Computed properties of PbHgTe2 (P-4m2)

This crystal was built from CdHgTe2 (P-4m2; itself made from CdTe by substitution) by replacing Cd by Pb.

How was it computed?
Structure relaxed by PBEsol in the program Quantum ESPRESSO. Also run on that structure: r2SCAN (VASP). Relaxed separately: the machine-learned potential MACE-MPA-0.

Computing times, on virtual CPUs of a shared server
Method | k-points | One run
PBEsol (Quantum ESPRESSO) | 8×8×6 | 2.7 min on 4 CPUs
r2SCAN (VASP) | 8×8×6 | not given
PBE0 (PySCF) | 4×4×3 | not given
MACE-MPA-0 | n/a | under 1 s on 1 CPU
One run is the wall time to compute the 4-atom cell from scratch, at fixed geometry with those k-points, plus any analysis of its bands, orbitals and charges, which differs between methods.

A machine-learned potential finds that this structure, once disturbed, distorts and gains at least 63 meV per atom. Spin-orbit coupling is left out of the properties listed below, though the crystal holds Hg, Pb and Te.

What does the calculation predict?
Property | Method and value
Band gap (eV) | PBEsol gives 0.00, r2SCAN gives 0.14
Formation energy (eV/atom) | PBEsol gives −0.066, MACE-MPA-0 gives −0.189
Volume per atom (Å³) | PBEsol gives 40.38, MACE-MPA-0 gives 43.25

It has no band gap in PBEsol.

What is known of its stability?
At 0 K, MACE-MPA-0 finds it unstable against strain.

Where are the atoms?
data_PbHgTe2
_symmetry_space_group_name_H-M 'P-4m2'
_symmetry_Int_Tables_number 115
_cell_length_a 4.76
_cell_length_b 4.76
_cell_length_c 7.129
_cell_angle_alpha 90
_cell_angle_beta 90
_cell_angle_gamma 90
loop_
_atom_site_label
_atom_site_fract_x
_atom_site_fract_y
_atom_site_fract_z
Pb1 0.5 0.5 0.5
Te1 0 0.5 0.2186
Hg1 0 0 0

Hg has 4 Te at 2.84 Å.